Relaxed structures: CdTe

Films of CdTe with (110) faces were cut to different thicknesses. Each has the bulk's composition, and bare surfaces. The in-plane lattice was held at the bulk's, and all atoms relaxed.

The (110) surface of CdTe (F-43m), 16.1 Å film, relaxed in PBEsol:
14
Lattice="6.4906 0 0 0 4.5895 0 0 0 26.764" pbc="T T F"
Te 4.932 0 6.283
Cd 3.64 2.295 7.096
Cd 6.367 0 8.674
Te 1.512 2.295 8.845
Te 4.808 0 11.055
Cd 3.175 2.295 11.12
Cd 6.395 0 13.382
Te 1.531 2.295 13.382
Cd 3.175 2.295 15.644
Te 4.808 0 15.709
Te 1.512 2.295 17.919
Cd 6.367 0 18.09
Cd 3.64 2.295 19.668
Te 4.932 0 20.481

The (110) surface of CdTe (F-43m), 20.6 Å film, relaxed in PBEsol:
18
Lattice="6.4906 0 0 0 4.5895 0 0 0 31.3521" pbc="T T F"
Te 4.946 0 6.281
Cd 3.657 2.295 7.1
Cd 6.386 0 8.667
Te 1.529 2.295 8.852
Te 4.823 0 11.046
Cd 3.19 2.295 11.133
Cd 6.42 0 13.359
Te 1.554 2.295 13.4
Te 4.816 0 15.676
Cd 3.195 2.295 15.676
Cd 6.42 0 17.993
Te 1.554 2.295 17.952
Cd 3.19 2.295 20.219
Te 4.823 0 20.306
Te 1.529 2.295 22.5
Cd 6.386 0 22.685
Cd 3.657 2.295 24.252
Te 4.946 0 25.071
